ScInTe2 (P-3m1)

ScInTe2 was derived from ScTe (P63/mmc) by making a 1 + 1 superlattice of Sc and In (0001) planes.

Structure relaxed by r2SCAN in the program VASP. Also run on that structure: the hybrid HSE06 (VASP). Relaxed separately: PBEsol (VASP) and the machine-learned potential PET-OMat-S.

Computing times, on virtual CPUs of a shared Intel Xeon server
Method | k-points | One run
r2SCAN (VASP) | 11×11×6 | not given
r2SCAN (GPAW) | 11×11×6 | 2.2 min on 6 CPUs
PBEsol (VASP) | 11×11×6 | not given
SCAN (VASP) | 11×11×6 | not given
HSE06 (VASP) | 10×10×6 | not given
PET-OMat-S | n/a | under 1 s on 1 CPU
One run is the wall time to compute the 4-atom cell from scratch, at fixed geometry with those k-points, plus any analysis of its bands, orbitals and charges, which differs between methods. HSE06 (VASP) takes its exact exchange from every second k-point along each axis.

HSE06 tends to make a metal's bands too wide and its moments too large, so a GGA is often nearer to measurement. The density of states is a broadened average over interpolated bands, and can be 20% or more from the value at the Fermi level itself.

data_ScInTe2
_symmetry_space_group_name_H-M 'P-3m1'
_symmetry_Int_Tables_number 164
_cell_length_a 4.217
_cell_length_b 4.217
_cell_length_c 8.191
_cell_angle_alpha 90
_cell_angle_beta 90
_cell_angle_gamma 120
loop_
_atom_site_label
_atom_site_fract_x
_atom_site_fract_y
_atom_site_fract_z
In1 0 0 0
Sc1 0 0 0.5
Te1 0.3333 0.6667 0.2958

Formation energy (eV/atom): r2SCAN gives −0.980, PBEsol gives −0.808, PET-OMat-S gives −0.854
Volume per atom (Å³): r2SCAN gives 31.54, PBEsol gives 29.64, PET-OMat-S gives 31.66
Bulk modulus (GPa): PET-OMat-S gives 32
Density of states within 0.4 eV of E_F (states/eV per atom): r2SCAN gives 0.14, HSE06 gives 0.09, PBEsol gives 0.20

It has no band gap in r2SCAN, and the states at the Fermi level are mainly Sc d and Te p. It has none in HSE06 either.

At 0 K, PET-OMat-S finds no imaginary vibration in a supercell of 16 atoms.